Relaxed structures: LaIrCoSi2

In LaIrCoSi2, one Co atom in 5 was replaced by Mn, Ni or Zn. All runs used one cell of 25 atoms, in which the atoms and the lattice relaxed.

Mn substituting for Co in LaIrCoSi2 (I-4m2), 1 in 5, relaxed in r2SCAN:
{"group": "I-4", "cell": {"a": 9.087, "c": 10.278}, "sites": [["Co", "8g", 0.1009, 0.2011, 0.2494], ["Ir", "2c", 0, 0.5, 0.25], ["Ir", "8g", 0.1009, 0.1973, 0.7503], ["La", "2b", 0, 0, 0.5], ["La", "8g", 0.1, 0.6996, 0.9996], ["Mn", "2d", 0, 0.5, 0.75], ["Si", "4e", 0, 0, 0.1334], ["Si", "8g", 0.0991, 0.6985, 0.6352], ["Si", "8g", 0.0991, 0.7002, 0.3668]]}

Mn substituting for Co in LaIrCoSi2 (I-4m2), 1 in 5, relaxed in PBEsol:
{"group": "I-4", "cell": {"a": 9.02, "c": 10.167}, "sites": [["Co", "8g", 0.1008, 0.201, 0.2493], ["Ir", "2c", 0, 0.5, 0.25], ["Ir", "8g", 0.1007, 0.1979, 0.7504], ["La", "2b", 0, 0, 0.5], ["La", "8g", 0.0999, 0.6995, 0.9997], ["Mn", "2d", 0, 0.5, 0.75], ["Si", "4e", 0, 0, 0.1308], ["Si", "8g", 0.0993, 0.7003, 0.3694], ["Si", "8g", 0.0995, 0.6994, 0.632]]}

Ni substituting for Co in LaIrCoSi2 (I-4m2), 1 in 5, relaxed in r2SCAN:
{"group": "I-4", "cell": {"a": 9.013, "c": 10.432}, "sites": [["Co", "8g", 0.0999, 0.1998, 0.2502], ["Ir", "2c", 0, 0.5, 0.25], ["Ir", "8g", 0.0996, 0.2012, 0.7499], ["La", "2b", 0, 0, 0.5], ["La", "8g", 0.0995, 0.7006, 0.0004], ["Ni", "2d", 0, 0.5, 0.75], ["Si", "4e", 0, 0, 0.1342], ["Si", "8g", 0.1005, 0.7001, 0.3666], ["Si", "8g", 0.1018, 0.7035, 0.631]]}

Ni substituting for Co in LaIrCoSi2 (I-4m2), 1 in 5, relaxed in PBEsol:
{"group": "I-4", "cell": {"a": 8.958, "c": 10.282}, "sites": [["Co", "8g", 0.0998, 0.1998, 0.2501], ["Ir", "2c", 0, 0.5, 0.25], ["Ir", "8g", 0.0995, 0.2011, 0.7501], ["La", "2b", 0, 0, 0.5], ["La", "8g", 0.0995, 0.7005, 0.0003], ["Ni", "2d", 0, 0.5, 0.75], ["Si", "4e", 0, 0, 0.1309], ["Si", "8g", 0.1004, 0.7003, 0.3694], ["Si", "8g", 0.1017, 0.7033, 0.6282]]}

Zn substituting for Co in LaIrCoSi2 (I-4m2), 1 in 5, relaxed in r2SCAN:
{"group": "I-4", "cell": {"a": 9.093, "c": 10.35}, "sites": [["Co", "8g", 0.1016, 0.2013, 0.2498], ["Ir", "2c", 0, 0.5, 0.25], ["Ir", "8g", 0.0994, 0.1997, 0.7502], ["La", "2b", 0, 0, 0.5], ["La", "8g", 0.0984, 0.702, 0.0008], ["Si", "4e", 0, 0, 0.1352], ["Si", "8g", 0.0997, 0.7011, 0.3665], ["Si", "8g", 0.1051, 0.7098, 0.6275], ["Zn", "2d", 0, 0.5, 0.75]]}

Zn substituting for Co in LaIrCoSi2 (I-4m2), 1 in 5, relaxed in PBEsol:
{"group": "I-4", "cell": {"a": 9.035, "c": 10.211}, "sites": [["Co", "8g", 0.1013, 0.2011, 0.2494], ["Ir", "2c", 0, 0.5, 0.25], ["Ir", "8g", 0.0992, 0.1998, 0.7507], ["La", "2b", 0, 0, 0.5], ["La", "8g", 0.0984, 0.7015, 0.0006], ["Si", "4e", 0, 0, 0.1315], ["Si", "8g", 0.0996, 0.7015, 0.3688], ["Si", "8g", 0.1051, 0.71, 0.6251], ["Zn", "2d", 0, 0.5, 0.75]]}
